Relaxed structures: Cu2HgSiS3Te

In Cu2HgSiS3Te, one Si atom in 4 was replaced by Ga, Ge or Sb. All runs used one cell of 32 atoms, in which the atoms and the lattice relaxed.

Cu2HgSiS3Te (Cm), relaxed in HSE12s:
{"group": "Cm", "cell": {"a": 8.054, "b": 7.95, "c": 6.656, "beta": 125.62}, "sites": [["Cu", "4b", 0.0015, 0.2234, 0.9998], ["Hg", "2a", 0.496, 0, 0.4845], ["S", "2a", 0.3819, 0.5, 0.7142], ["S", "4b", 0.3547, 0.2837, 0.2204], ["Si", "2a", 0.4588, 0.5, 0.4553], ["Te", "2a", 0.3388, 0, 0.752]]}

Ga substituting for Si in Cu2HgSiS3Te (Cm), 1 in 4, relaxed in r2SCAN:
32
Lattice="-8.0301 0 0.042 3.8616 7.9241 -5.4061 3.8616 -7.9241 -5.4061" pbc="T T T"
Ga 5.619 0 -8.355
Hg 1.818 0 -8.06
S -0.016 -3.93 -6.898
S -0.016 3.93 -6.898
S 3.965 0 -6.776
Te 3.573 -3.938 -6.719
Te 3.573 3.938 -6.719
Te -0.461 0 -6.625
Cu -4.131 -6.151 -5.394
Cu -0.154 -5.686 -5.423
Cu -0.137 -2.204 -5.363
Cu -0.137 2.204 -5.363
Cu -0.154 5.686 -5.423
Cu -4.131 6.151 -5.394
Cu -4.181 -1.767 -5.313
Cu -4.181 1.767 -5.313
S 1.85 -6.14 -4.377
S 1.85 6.14 -4.377
S -2.16 -5.7 -4.224
S -2.173 -2.26 -4.204
S 1.833 -1.743 -4.191
S 1.833 1.743 -4.191
S -2.173 2.26 -4.204
S -2.16 5.7 -4.224
Hg 1.948 -4.095 -2.882
Si -2.242 -3.99 -2.911
Si 1.766 0 -2.933
Si -2.242 3.99 -2.911
Hg 1.948 4.095 -2.882
Hg -2.068 0 -2.78
S 0.154 0 -1.488
Te -4.339 0 -1.269

Ga substituting for Si in Cu2HgSiS3Te (Cm), 1 in 4, relaxed in PBEsol:
32
Lattice="-7.9386 0 0.0445 3.8194 7.8236 -5.3911 3.8194 -7.8236 -5.3911" pbc="T T T"
Ga 5.552 0 -8.316
Hg 1.786 0 -8.088
S -0.041 -3.876 -6.864
S -0.041 3.876 -6.864
Te 3.544 -3.886 -6.678
S 3.893 0 -6.748
Te 3.544 3.886 -6.678
Te -0.444 0 -6.585
Cu -4.072 -6.084 -5.369
Cu -0.142 -5.598 -5.4
Cu -0.142 5.598 -5.4
Cu -4.072 6.084 -5.369
Cu -0.13 -2.19 -5.338
Cu -4.123 -1.734 -5.282
Cu -4.123 1.734 -5.282
Cu -0.13 2.19 -5.338
S 1.838 -6.049 -4.372
S 1.838 6.049 -4.372
S -2.126 -5.65 -4.231
S -2.142 -2.216 -4.209
S 1.818 -1.737 -4.198
S 1.818 1.737 -4.198
S -2.142 2.216 -4.209
S -2.126 5.65 -4.231
Hg 1.918 -4.016 -2.897
Si -2.216 -3.943 -2.889
Si 1.746 0 -2.909
Si -2.216 3.943 -2.889
Hg 1.918 4.016 -2.897
Hg -2.049 0 -2.808
S 0.127 0 -1.47
Te -4.274 0 -1.244

Ga substituting for Si in Cu2HgSiS3Te (Cm), 1 in 4, relaxed in HSE06:
32
Lattice="-8.0593 0 0.0427 3.8757 7.8853 -5.4837 3.8757 -7.8853 -5.4837" pbc="T T T"
Ga 5.647 0 -8.476
Hg 1.802 0 -8.173
S -0.023 -3.909 -7.044
S -0.023 3.909 -7.044
S 3.964 0 -6.928
Te 3.58 -3.913 -6.837
Te 3.58 3.913 -6.837
Te -0.47 0 -6.734
Cu -4.142 -6.123 -5.465
Cu -0.147 -5.641 -5.495
Cu -0.147 5.641 -5.495
Cu -4.142 6.123 -5.465
Cu -0.135 -2.205 -5.439
Cu -4.191 -1.739 -5.396
Cu -4.191 1.739 -5.396
Cu -0.135 2.205 -5.439
S 1.864 -6.097 -4.414
S 1.864 6.097 -4.414
S -2.161 -5.673 -4.253
S -2.161 5.673 -4.253
S -2.174 -2.243 -4.232
S 1.849 -1.728 -4.23
S 1.849 1.728 -4.23
S -2.174 2.243 -4.232
Si 1.781 0 -2.961
Hg 1.94 -4.052 -2.933
Si -2.245 -3.97 -2.945
Si -2.245 3.97 -2.945
Hg 1.94 4.052 -2.933
Hg -2.089 0 -2.81
S 0.15 0 -1.55
Te -4.362 0 -1.3

Ge substituting for Si in Cu2HgSiS3Te (Cm), 1 in 4, relaxed in r2SCAN:
32
Lattice="-8.0362 0 0.0154 3.8467 7.9813 -5.3531 3.8467 -7.9813 -5.3531" pbc="T T T"
Ge 5.613 0 -8.25
Hg 1.797 0 -8.115
S -0.024 -3.974 -6.82
S -0.024 3.974 -6.82
Te 3.527 -3.975 -6.665
S 3.933 0 -6.728
Te 3.527 3.975 -6.665
Te -0.459 0 -6.583
Cu -4.163 -6.177 -5.365
Cu -0.162 -5.762 -5.371
Cu -0.162 5.762 -5.371
Cu -4.163 6.177 -5.365
Cu -0.162 -2.215 -5.32
Cu -4.198 -1.796 -5.301
Cu -4.198 1.796 -5.301
Cu -0.162 2.215 -5.32
S 1.831 -6.196 -4.293
S 1.831 6.196 -4.293
S -2.191 -5.729 -4.209
S -2.204 -2.275 -4.192
S 1.811 -1.739 -4.184
S 1.811 1.739 -4.184
S -2.204 2.275 -4.192
S -2.191 5.729 -4.209
Si -2.257 -4.006 -2.909
Si 1.757 0 -2.915
Si -2.257 4.006 -2.909
Hg 1.97 -4.042 -2.794
Hg -2.047 0 -2.754
Hg 1.97 4.042 -2.794
S 0.156 0 -1.463
Te -4.349 0 -1.296

Ge substituting for Si in Cu2HgSiS3Te (Cm), 1 in 4, relaxed in PBEsol:
32
Lattice="-7.9467 0 0.0185 3.806 7.8961 -5.3314 3.806 -7.8961 -5.3314" pbc="T T T"
Ge 5.546 0 -8.205
Hg 1.773 0 -8.108
S -0.051 -3.93 -6.774
S -0.051 3.93 -6.774
S 3.863 0 -6.679
Te 3.5 -3.933 -6.616
Te 3.5 3.933 -6.616
Te -0.442 0 -6.532
Cu -4.1 -6.122 -5.335
Cu -0.15 -5.689 -5.344
Cu -0.154 -2.203 -5.292
Cu -4.142 -1.772 -5.267
Cu -4.142 1.772 -5.267
Cu -0.154 2.203 -5.292
Cu -0.15 5.689 -5.344
Cu -4.1 6.122 -5.335
S 1.822 -6.111 -4.294
S 1.822 6.111 -4.294
S -2.155 -5.688 -4.204
S -2.173 -2.233 -4.185
S 1.795 -1.739 -4.181
S 1.795 1.739 -4.181
S -2.173 2.233 -4.185
S -2.155 5.688 -4.204
Si -2.235 -3.965 -2.882
Si 1.736 0 -2.89
Si -2.235 3.965 -2.882
Hg 1.942 -3.993 -2.818
Hg -2.027 0 -2.779
Hg 1.942 3.993 -2.818
S 0.129 0 -1.44
Te -4.289 0 -1.269

Ge substituting for Si in Cu2HgSiS3Te (Cm), 1 in 4, relaxed in HSE12s:
32
Lattice="-8.0674 0 0.029 3.8706 7.9621 -5.446 3.8706 -7.9621 -5.446" pbc="T T T"
Ge 5.659 0 -8.39
Hg 1.795 0 -8.248
S -0.015 -3.969 -6.994
S -0.015 3.969 -6.994
S 3.963 0 -6.932
Te 3.539 -3.968 -6.801
Te 3.539 3.968 -6.801
Te -0.458 0 -6.718
Cu -0.155 -5.746 -5.453
Cu -0.155 5.746 -5.453
Cu -4.168 -6.168 -5.443
Cu -0.154 -2.221 -5.412
Cu -4.195 -1.787 -5.393
Cu -4.195 1.787 -5.393
Cu -0.154 2.221 -5.412
Cu -4.168 6.168 -5.443
S 1.856 -6.185 -4.305
S 1.856 6.185 -4.305
S -2.184 -5.711 -4.227
S -2.192 -2.27 -4.215
S 1.84 -1.724 -4.225
S 1.84 1.724 -4.225
S -2.192 2.27 -4.215
S -2.184 5.711 -4.227
Si 1.774 0 -2.959
Si -2.257 -3.993 -2.945
Si -2.257 3.993 -2.945
Hg 1.96 -4.003 -2.835
Hg -2.073 0 -2.787
Hg 1.96 4.003 -2.835
S 0.155 0 -1.553
Te -4.375 0 -1.331

Ge substituting for Si in Cu2HgSiS3Te (Cm), 1 in 4, relaxed in HSE06:
32
Lattice="-8.0581 0 0.0271 3.8649 7.9687 -5.4229 3.8649 -7.9687 -5.4229" pbc="T T T"
Ge 5.65 0 -8.356
Hg 1.794 0 -8.212
S -0.019 -3.971 -6.948
S 3.954 0 -6.879
S -0.019 3.971 -6.948
Te 3.538 -3.97 -6.763
Te 3.538 3.97 -6.763
Te -0.455 0 -6.679
Cu -4.164 -6.173 -5.423
Cu -0.156 -5.75 -5.433
Cu -0.155 -2.221 -5.388
Cu -4.194 -1.788 -5.369
Cu -4.194 1.788 -5.369
Cu -0.155 2.221 -5.388
Cu -0.156 5.75 -5.433
Cu -4.164 6.173 -5.423
S 1.851 -6.185 -4.305
S 1.851 6.185 -4.305
S -2.183 -5.721 -4.225
S -2.193 -2.268 -4.211
S 1.834 -1.732 -4.218
S 1.834 1.732 -4.218
S -2.193 2.268 -4.211
S -2.183 5.721 -4.225
Si -2.255 -3.997 -2.935
Si 1.772 0 -2.948
Si -2.255 3.997 -2.935
Hg 1.96 -4.014 -2.825
Hg -2.068 0 -2.775
Hg 1.96 4.014 -2.825
S 0.153 0 -1.528
Te -4.366 0 -1.317

Sb substituting for Si in Cu2HgSiS3Te (Cm), 1 in 4, relaxed in r2SCAN:
32
Lattice="-8.0124 0 0.1287 3.911 7.9966 -5.5158 3.911 -7.9966 -5.5158" pbc="T T T"
Sb 5.301 0 -8.688
Hg 1.799 0 -8.066
S 0.088 -3.908 -7.031
S 0.088 3.908 -7.031
Te 3.711 -3.923 -6.84
Te 3.711 3.923 -6.84
Te -0.576 0 -6.749
S 3.826 0 -6.514
Cu -0.031 -5.7 -5.583
Cu -0.031 5.7 -5.583
Cu -3.875 -6.141 -5.486
Cu -3.875 6.141 -5.486
Cu -0.169 -2.2 -5.449
Cu -0.169 2.2 -5.449
Cu -4.196 -1.861 -5.152
Cu -4.196 1.861 -5.152
S 2.061 -6.043 -4.671
S 2.061 6.043 -4.671
S -1.975 -5.78 -4.216
S -2.132 -2.305 -4.171
S 1.762 -1.757 -4.235
S 1.762 1.757 -4.235
S -2.132 2.305 -4.171
S -1.975 5.78 -4.216
Hg 1.975 -4.134 -2.988
Si 1.772 0 -2.991
Hg 1.975 4.134 -2.988
Si -2.164 -4.057 -2.913
Si -2.164 4.057 -2.913
Hg -2.009 0 -2.745
S 0.219 0 -1.482
Te -4.298 0 -1.268

Sb substituting for Si in Cu2HgSiS3Te (Cm), 1 in 4, relaxed in PBEsol:
32
Lattice="-7.9265 0 0.1145 3.8601 7.9175 -5.4681 3.8601 -7.9175 -5.4681" pbc="T T T"
Sb 5.221 0 -8.6
Hg 1.769 0 -8.086
S 0.04 -3.868 -6.956
S 0.04 3.868 -6.956
Te 3.66 -3.89 -6.754
Te 3.66 3.89 -6.754
Te -0.56 0 -6.695
S 3.751 0 -6.47
Cu -0.033 -5.635 -5.534
Cu -0.033 5.635 -5.534
Cu -3.827 -6.096 -5.436
Cu -0.176 -2.181 -5.409
Cu -0.176 2.181 -5.409
Cu -3.827 6.096 -5.436
Cu -4.151 -1.838 -5.117
Cu -4.151 1.838 -5.117
S 2.033 -5.958 -4.637
S 2.033 5.958 -4.637
S -1.946 -5.733 -4.206
S -2.115 -2.258 -4.159
S 1.737 -1.75 -4.22
S 1.737 1.75 -4.22
S -2.115 2.258 -4.159
S -1.946 5.733 -4.206
Hg 1.942 -4.06 -2.982
Hg 1.942 4.06 -2.982
Si -2.152 -4.011 -2.879
Si 1.753 0 -2.947
Si -2.152 4.011 -2.879
Hg -1.984 0 -2.758
S 0.193 0 -1.441
Te -4.239 0 -1.236

Sb substituting for Si in Cu2HgSiS3Te (Cm), 1 in 4, relaxed in HSE06:
32
Lattice="-8.0472 0 0.1157 3.9186 8.0114 -5.5485 3.9186 -8.0114 -5.5485" pbc="T T T"
Sb 5.409 0 -8.708
Hg 1.795 0 -8.191
S 0.077 -3.93 -7.103
S 0.077 3.93 -7.103
Te 3.691 -3.943 -6.913
Te 3.691 3.943 -6.913
Te -0.535 0 -6.796
S 3.831 0 -6.681
Cu -0.053 -5.718 -5.596
Cu -0.053 5.718 -5.596
Cu -3.936 -6.157 -5.534
Cu -0.168 -2.215 -5.48
Cu -0.168 2.215 -5.48
Cu -3.936 6.157 -5.534
Cu -4.204 -1.856 -5.25
Cu -4.204 1.856 -5.25
S 2.037 -6.023 -4.617
S 2.037 6.023 -4.617
S 1.795 -1.741 -4.254
S 1.795 1.741 -4.254
S -2.027 -5.785 -4.225
S -2.149 -2.304 -4.191
S -2.149 2.304 -4.191
S -2.027 5.785 -4.225
Hg 1.99 -4.064 -2.969
Si 1.786 0 -2.999
Hg 1.99 4.064 -2.969
Si -2.185 -4.054 -2.939
Si -2.185 4.054 -2.939
Hg -2.038 0 -2.756
S 0.203 0 -1.537
Te -4.329 0 -1.285
